Relaxed structures: BaAlBO3F2

In BaAlBO3F2, one Al atom in 6 was replaced by Cd, Sn or Hg. All runs used one cell of 48 atoms, in which the atoms and the lattice relaxed.

BaAlBO3F2 (P-62c), relaxed in r2SCAN:
{"group": "P-62c", "cell": {"a": 4.887, "c": 9.372}, "sites": [["Al", "2c", "1/3", "2/3", 0.25], ["B", "2d", "1/3", "2/3", 0.75], ["Ba", "2a", 0, 0, 0], ["F", "4f", "1/3", "2/3", 0.0538], ["O", "6h", 0.0555, 0.6727, 0.75]]}

BaAlBO3F2 (P-62c), relaxed in r2SCAN+D3(BJ)-ATM:
{"group": "P-62c", "cell": {"a": 4.876, "c": 9.319}, "sites": [["Al", "2c", "1/3", "2/3", 0.25], ["B", "2d", "1/3", "2/3", 0.75], ["Ba", "2a", 0, 0, 0], ["F", "4f", "1/3", "2/3", 0.0529], ["O", "6h", 0.0556, 0.6737, 0.75]]}

Cd substituting for Al in BaAlBO3F2 (P-62c), 1 in 6, spin-polarized, relaxed in r2SCAN:
{"group": "P-6", "cell": {"a": 8.513, "c": 9.498}, "sites": [["Al", "1c", "1/3", "2/3", 0], ["Al", "1e", "2/3", "1/3", 0], ["Al", "3k", 0.0001, 0.3358, 0.5], ["B", "1b", 0, 0, 0.5], ["B", "1d", "1/3", "2/3", 0.5], ["B", "1f", "2/3", "1/3", 0.5], ["B", "3j", 0.3527, 0.0037, 0], ["Ba", "6l", 0.328, 0.3277, 0.2552], ["Cd", "1a", 0, 0, 0], ["F", "2g", 0, 0, 0.2322], ["F", "2h", "1/3", "2/3", 0.1924], ["F", "2i", "2/3", "1/3", 0.1921], ["F", "6l", 0.3388, 0.0001, 0.3062], ["O", "3j", 0.1802, 0.4242, 0], ["O", "3j", 0.2849, 0.1188, 0], ["O", "3j", 0.5383, 0.0871, 0], ["O", "3k", 0.187, 0.0916, 0.5], ["O", "3k", 0.238, 0.7577, 0.5], ["O", "3k", 0.5692, 0.4221, 0.5]]}

Cd substituting for Al in BaAlBO3F2 (P-62c), 1 in 6, spin-polarized, relaxed in PBEsol:
{"group": "P-6", "cell": {"a": 8.484, "c": 9.414}, "sites": [["Al", "1c", "1/3", "2/3", 0], ["Al", "1e", "2/3", "1/3", 0], ["Al", "3k", 0.0001, 0.6641, 0.5], ["B", "1b", 0, 0, 0.5], ["B", "1d", "1/3", "2/3", 0.5], ["B", "1f", "2/3", "1/3", 0.5], ["B", "3j", 0.3513, 0.3479, 0], ["Ba", "6l", 0.328, 0.0007, 0.255], ["Cd", "1a", 0, 0, 0], ["F", "2g", 0, 0, 0.2336], ["F", "2h", "1/3", "2/3", 0.1942], ["F", "2i", "2/3", "1/3", 0.194], ["F", "6l", 0.3389, 0.3388, 0.3045], ["O", "3j", 0.1816, 0.7597, 0], ["O", "3j", 0.2851, 0.1641, 0], ["O", "3j", 0.538, 0.4529, 0], ["O", "3k", 0.1883, 0.0931, 0.5], ["O", "3k", 0.2345, 0.4792, 0.5], ["O", "3k", 0.5655, 0.146, 0.5]]}

Cd substituting for Al in BaAlBO3F2 (P-62c), 1 in 6, spin-polarized, relaxed in r2SCAN+D3(BJ)-ATM:
{"group": "P-6", "cell": {"a": 8.494, "c": 9.442}, "sites": [["Al", "1c", "1/3", "2/3", 0], ["Al", "1e", "2/3", "1/3", 0], ["Al", "3k", 0.3358, 0.3358, 0.5], ["B", "1b", 0, 0, 0.5], ["B", "1d", "1/3", "2/3", 0.5], ["B", "1f", "2/3", "1/3", 0.5], ["B", "3j", 0.3525, 0.3488, 0], ["Ba", "6l", 0.3281, 0.0004, 0.2551], ["Cd", "1a", 0, 0, 0], ["F", "2g", 0, 0, 0.233], ["F", "2h", "1/3", "2/3", 0.1933], ["F", "2i", "2/3", "1/3", 0.193], ["F", "6l", 0.339, 0.3387, 0.3053], ["O", "3j", 0.1805, 0.7568, 0], ["O", "3j", 0.2852, 0.1657, 0], ["O", "3j", 0.5384, 0.4517, 0], ["O", "3k", 0.1873, 0.095, 0.5], ["O", "3k", 0.2374, 0.48, 0.5], ["O", "3k", 0.5684, 0.1468, 0.5]]}

Sn substituting for Al in BaAlBO3F2 (P-62c), 1 in 6, spin-polarized, relaxed in r2SCAN:
{"group": "P-6", "cell": {"a": 8.539, "c": 9.462}, "sites": [["Al", "1c", "1/3", "2/3", 0], ["Al", "1e", "2/3", "1/3", 0], ["Al", "3k", 0.0001, 0.3326, 0.5], ["B", "1b", 0, 0, 0.5], ["B", "1d", "1/3", "2/3", 0.5], ["B", "1f", "2/3", "1/3", 0.5], ["B", "3j", 0.3525, 0.005, 0], ["Ba", "6l", 0.3361, 0.3358, 0.2543], ["F", "2g", 0, 0, 0.2287], ["F", "2h", "1/3", "2/3", 0.1941], ["F", "2i", "2/3", "1/3", 0.1942], ["F", "6l", 0.0005, 0.3358, 0.3057], ["O", "3j", 0.1796, 0.4255, 0], ["O", "3j", 0.2805, 0.1177, 0], ["O", "3j", 0.537, 0.0876, 0], ["O", "3k", 0.1865, 0.094, 0.5], ["O", "3k", 0.2394, 0.7586, 0.5], ["O", "3k", 0.5732, 0.4258, 0.5], ["Sn", "1a", 0, 0, 0]]}

Sn substituting for Al in BaAlBO3F2 (P-62c), 1 in 6, spin-polarized, relaxed in PBEsol:
{"group": "P-6", "cell": {"a": 8.511, "c": 9.386}, "sites": [["Al", "1c", "1/3", "2/3", 0], ["Al", "1e", "2/3", "1/3", 0], ["Al", "3k", 0.0002, 0.3329, 0.5], ["B", "1b", 0, 0, 0.5], ["B", "1d", "1/3", "2/3", 0.5], ["B", "1f", "2/3", "1/3", 0.5], ["B", "3j", 0.3517, 0.0046, 0], ["Ba", "6l", 0.3362, 0.3356, 0.2544], ["F", "2g", 0, 0, 0.2306], ["F", "2h", "1/3", "2/3", 0.1956], ["F", "2i", "2/3", "1/3", 0.1958], ["F", "6l", 0.0006, 0.3364, 0.3041], ["O", "3j", 0.1809, 0.4228, 0], ["O", "3j", 0.2825, 0.1208, 0], ["O", "3j", 0.5372, 0.0853, 0], ["O", "3k", 0.1877, 0.0973, 0.5], ["O", "3k", 0.2357, 0.756, 0.5], ["O", "3k", 0.5696, 0.4233, 0.5], ["Sn", "1a", 0, 0, 0]]}

Sn substituting for Al in BaAlBO3F2 (P-62c), 1 in 6, spin-polarized, relaxed in r2SCAN+D3(BJ)-ATM:
{"group": "P-6", "cell": {"a": 8.521, "c": 9.407}, "sites": [["Al", "1c", "1/3", "2/3", 0], ["Al", "1e", "2/3", "1/3", 0], ["Al", "3k", 0.3325, 0.3325, 0.5], ["B", "1b", 0, 0, 0.5], ["B", "1d", "1/3", "2/3", 0.5], ["B", "1f", "2/3", "1/3", 0.5], ["B", "3j", 0.3524, 0.3475, 0], ["Ba", "6l", 0.336, 0.0002, 0.2543], ["F", "2g", 0, 0, 0.2296], ["F", "2h", "1/3", "2/3", 0.195], ["F", "2i", "2/3", "1/3", 0.195], ["F", "6l", 0.0004, 0.6647, 0.3048], ["O", "3j", 0.1799, 0.7549, 0], ["O", "3j", 0.2808, 0.1626, 0], ["O", "3j", 0.5371, 0.4498, 0], ["O", "3k", 0.1868, 0.092, 0.5], ["O", "3k", 0.2389, 0.4805, 0.5], ["O", "3k", 0.5726, 0.1472, 0.5], ["Sn", "1a", 0, 0, 0]]}

Sn substituting for Al in BaAlBO3F2 (P-62c), 1 in 6, spin-polarized, relaxed in HSE06:
{"group": "P-6", "cell": {"a": 8.544, "c": 9.577}, "sites": [["Al", "1c", "1/3", "2/3", 0], ["Al", "1e", "2/3", "1/3", 0], ["Al", "3k", 0.0004, 0.3331, 0.5], ["B", "1b", 0, 0, 0.5], ["B", "1d", "1/3", "2/3", 0.5], ["B", "1f", "2/3", "1/3", 0.5], ["B", "3j", 0.3527, 0.0051, 0], ["Ba", "6l", 0.3367, 0.3358, 0.2546], ["F", "2g", 0, 0, 0.226], ["F", "2h", "1/3", "2/3", 0.1916], ["F", "2i", "2/3", "1/3", 0.1919], ["F", "6l", 0.0006, 0.3366, 0.3084], ["O", "3j", 0.1789, 0.4261, 0], ["O", "3j", 0.2795, 0.1163, 0], ["O", "3j", 0.5367, 0.0882, 0], ["O", "3k", 0.1859, 0.0927, 0.5], ["O", "3k", 0.2398, 0.7585, 0.5], ["O", "3k", 0.5738, 0.4258, 0.5], ["Sn", "1a", 0, 0, 0]]}

Hg substituting for Al in BaAlBO3F2 (P-62c), 1 in 6, spin-polarized, relaxed in r2SCAN:
{"group": "P-6", "cell": {"a": 8.511, "c": 9.548}, "sites": [["Al", "1c", "1/3", "2/3", 0], ["Al", "1e", "2/3", "1/3", 0], ["Al", "3k", 0.0001, 0.3359, 0.5], ["B", "1b", 0, 0, 0.5], ["B", "1d", "1/3", "2/3", 0.5], ["B", "1f", "2/3", "1/3", 0.5], ["B", "3j", 0.3532, 0.0028, 0], ["Ba", "6l", 0.3273, 0.3271, 0.2563], ["F", "2g", 0, 0, 0.243], ["F", "2h", "1/3", "2/3", 0.1915], ["F", "2i", "2/3", "1/3", 0.1911], ["F", "6l", 0.0001, 0.3398, 0.3069], ["Hg", "1a", 0, 0, 0], ["O", "3j", 0.1805, 0.4242, 0], ["O", "3j", 0.2872, 0.1204, 0], ["O", "3j", 0.5384, 0.0869, 0], ["O", "3k", 0.1874, 0.0916, 0.5], ["O", "3k", 0.2378, 0.7575, 0.5], ["O", "3k", 0.569, 0.4219, 0.5]]}

Hg substituting for Al in BaAlBO3F2 (P-62c), 1 in 6, spin-polarized, relaxed in PBEsol:
{"group": "P-6", "cell": {"a": 8.491, "c": 9.438}, "sites": [["Al", "1c", "1/3", "2/3", 0], ["Al", "1e", "2/3", "1/3", 0], ["Al", "3k", 0.0001, 0.3359, 0.5], ["B", "1b", 0, 0, 0.5], ["B", "1d", "1/3", "2/3", 0.5], ["B", "1f", "2/3", "1/3", 0.5], ["B", "3j", 0.3519, 0.0026, 0], ["Ba", "6l", 0.3282, 0.3277, 0.2554], ["F", "2g", 0, 0, 0.2427], ["F", "2h", "1/3", "2/3", 0.1938], ["F", "2i", "2/3", "1/3", 0.1935], ["F", "6l", 0.3392, 0, 0.3048], ["Hg", "1a", 0, 0, 0], ["O", "3j", 0.1818, 0.4223, 0], ["O", "3j", 0.2874, 0.1223, 0], ["O", "3j", 0.5382, 0.0851, 0], ["O", "3k", 0.1884, 0.0951, 0.5], ["O", "3k", 0.2348, 0.7555, 0.5], ["O", "3k", 0.5659, 0.4198, 0.5]]}

Hg substituting for Al in BaAlBO3F2 (P-62c), 1 in 6, spin-polarized, relaxed in r2SCAN+D3(BJ)-ATM:
{"group": "P-6", "cell": {"a": 8.493, "c": 9.489}, "sites": [["Al", "1c", "1/3", "2/3", 0], ["Al", "1e", "2/3", "1/3", 0], ["Al", "3k", 0.3359, 0.3358, 0.5], ["B", "1b", 0, 0, 0.5], ["B", "1d", "1/3", "2/3", 0.5], ["B", "1f", "2/3", "1/3", 0.5], ["B", "3j", 0.353, 0.3503, 0], ["Ba", "6l", 0.3274, 0.0002, 0.2562], ["F", "2g", 0, 0, 0.2436], ["F", "2h", "1/3", "2/3", 0.1925], ["F", "2i", "2/3", "1/3", 0.1921], ["F", "6l", 0.0001, 0.6604, 0.3059], ["Hg", "1a", 0, 0, 0], ["O", "3j", 0.1808, 0.757, 0], ["O", "3j", 0.2874, 0.1666, 0], ["O", "3j", 0.5385, 0.452, 0], ["O", "3k", 0.1877, 0.0953, 0.5], ["O", "3k", 0.2373, 0.48, 0.5], ["O", "3k", 0.5683, 0.1468, 0.5]]}
